Tetragonal TaTiWC3 from first principles

TaTiWC3 was modelled from TaNbWC3 (I4mm; itself made from TaC by substitution) by replacing Nb by Ti.

Structure relaxed by PBE in the program VASP. Relaxed separately: the machine-learned potential PET-OMat-S.

Computing times, on virtual CPUs of a shared server
Method | k-points | One run
PBE (VASP) | 12×12×12 | 2.1 min on 1 CPU
r2SCAN (VASP) | 12×12×12 | 3.1 min on 2 CPUs
PET-OMat-S | n/a | under 1 s on 1 CPU
One run is the wall time to compute the 6-atom cell from scratch, at fixed geometry with those k-points, plus any analysis of its bands, orbitals and charges, which differs between methods.

The formation energy's elemental references include diamond-cubic C. The plasma energy is the unscreened one, from the bands' slopes on the Fermi surface, which was sampled on a fine grid of its own, and not on the k-mesh. It is not the plasmon's energy, which is shifted by transitions between bands. Among metals that have been measured, Drude fits to optical data mostly come within 10% of such values for simple and noble metals. They are up to about 40% lower for transition metals and their compounds, and lower still for strongly correlated ones. The mean over directions is a root mean square, and can be far from the value in any one direction: here the values in the basal plane and along c differ by a factor of up to 1.9. Spin-orbit coupling can matter with Ta and W: in tests on metals with 5d elements, it lowered the plasma energy by 5% typically and 17% at most. The product ρλ of resistivity and mean free path follows from the Fermi surface alone, which was sampled on a fine grid of its own, and not on the k-mesh. It assumes one mean free path λ for all electrons, and gives neither ρ nor λ by itself. The smaller it is, the less resistivity a thin film's or wire's surfaces add. As a guide to real films it is rough: among metals that have been measured, fits to resistivity against thickness match it for some, and are larger for most, at times tenfold. The mean over directions is a harmonic one, and can be far from the value in any one direction: here the values in the basal plane and along c differ by a factor of up to 3.2. Spin-orbit coupling can matter with Ta and W: in tests on W and Pt, it raised ρλ by 10 to 25%.

The crystal is tetragonal (I4mm). Its primitive cell in POSCAR format:
TaTiWC3
1.0
0 -3.1074 0
-3.1074 0 0
1.5537 -1.5537 -6.6191
C Ti Ta W
3 1 1 1
Direct
0.8338 0.1662 0.3323
0.1665 0.8335 0.667
0.4992 0.5008 0.0015
0.3356 0.6644 0.3288
0.6727 0.3273 0.6546
0.9922 0.0078 0.0157

Formation energy (eV/atom): PBE gives −0.516, PET-OMat-S gives −0.489
Volume per atom (Å³): PBE gives 10.65, PET-OMat-S gives 10.66
Drude plasma energy (mean over directions), in eV: PBE gives 5.95
Resistivity times mean free path, ρλ (mean over directions), in 10⁻¹⁶ Ω m²: PBE gives 9.61

It has no band gap in PBE, and the states at the Fermi level are mainly W d and Ti d.

At 0 K, PET-OMat-S finds it unstable, with imaginary vibration in a supercell of 24 atoms (down to 84i cm⁻¹).